Relaxed structures: YScInN3

Biaxial strain was applied to YScInN3 in the (11-20) plane. Positive strain is tensile. The atoms and the rest of the lattice relaxed, so that the only stress is the imposed one.

YScInN3 (P3m1), -0.8% biaxial strain in the (11-20) plane, relaxed in PBEsol (GPAW):
{"group": "Cm", "cell": {"a": 5.699, "b": 3.333, "c": 7.87, "beta": 90.0}, "sites": [["In", "2a", 0.3339, 0, 0.6714], ["N", "2a", 0.0009, 0, 0.5057], ["N", "2a", 0.1661, 0.5, 0.8435], ["N", "2a", 0.3321, 0, 0.1554], ["Sc", "2a", 0.0003, 0, 0.992], ["Y", "2a", 0.1666, 0.5, 0.332]]}

YScInN3 (P3m1), -1.6% biaxial strain in the (11-20) plane, relaxed in PBEsol (GPAW):
{"group": "Cm", "cell": {"a": 5.653, "b": 3.35, "c": 7.807, "beta": 90.0}, "sites": [["In", "2a", 0.3345, 0, 0.6715], ["N", "2a", 0.0019, 0, 0.5059], ["N", "2a", 0.1655, 0.5, 0.8436], ["N", "2a", 0.331, 0, 0.1553], ["Sc", "2a", 0.0005, 0, 0.9918], ["Y", "2a", 0.1665, 0.5, 0.332]]}

YScInN3 (P3m1), -2.4% biaxial strain in the (11-20) plane, relaxed in PBEsol (GPAW):
{"group": "Cm", "cell": {"a": 5.607, "b": 3.368, "c": 7.743, "beta": 90.0}, "sites": [["In", "2a", 0.3351, 0, 0.6715], ["N", "2a", 0.0029, 0, 0.506], ["N", "2a", 0.165, 0.5, 0.8437], ["N", "2a", 0.3299, 0, 0.1552], ["Sc", "2a", 0.0006, 0, 0.9915], ["Y", "2a", 0.1665, 0.5, 0.332]]}

YScInN3 (P3m1), -2.4% biaxial strain in the (11-20) plane, other dimensions held, relaxed in PBEsol (GPAW):
{"group": "Cm", "cell": {"a": 5.607, "b": 3.317, "c": 7.743, "beta": 90.0}, "sites": [["In", "2a", 0.3344, 0, 0.6717], ["N", "2a", 0.0017, 0, 0.5061], ["N", "2a", 0.1657, 0.5, 0.8435], ["N", "2a", 0.3313, 0, 0.1548], ["Sc", "2a", 0.0004, 0, 0.9918], ["Y", "2a", 0.1665, 0.5, 0.3321]]}
